Relaxed structures: Li

In pure Li, every Li atom was replaced by Mn, Ag or In. Each began in the structure of Li, and the atoms and the lattice relaxed within its symmetry.

Li (Im-3m), relaxed in PBEsol+D3(BJ) (GPAW):
{"group": "Im-3m", "cell": {"a": 3.342}, "sites": [["Li", "2a", 0, 0, 0]]}

Li (Im-3m), relaxed in PW91 (SIESTA):
{"group": "Im-3m", "cell": {"a": 3.415}, "sites": [["Li", "2a", 0, 0, 0]]}

Mn (Im-3m), spin-polarized, not the ground state, unstable to distortion according to a learned potential, relaxed in r2SCAN (GPAW):
{"group": "Im-3m", "cell": {"a": 2.796}, "sites": [["Mn", "2a", 0, 0, 0]]}

Mn (Im-3m), spin-polarized, not the ground state, unstable to distortion according to a learned potential, relaxed in PW91 (SIESTA):
{"group": "Im-3m", "cell": {"a": 2.797}, "sites": [["Mn", "2a", 0, 0, 0]]}

In (Im-3m), relaxed in PW91 (SIESTA):
{"group": "Im-3m", "cell": {"a": 3.837}, "sites": [["In", "2a", 0, 0, 0]]}
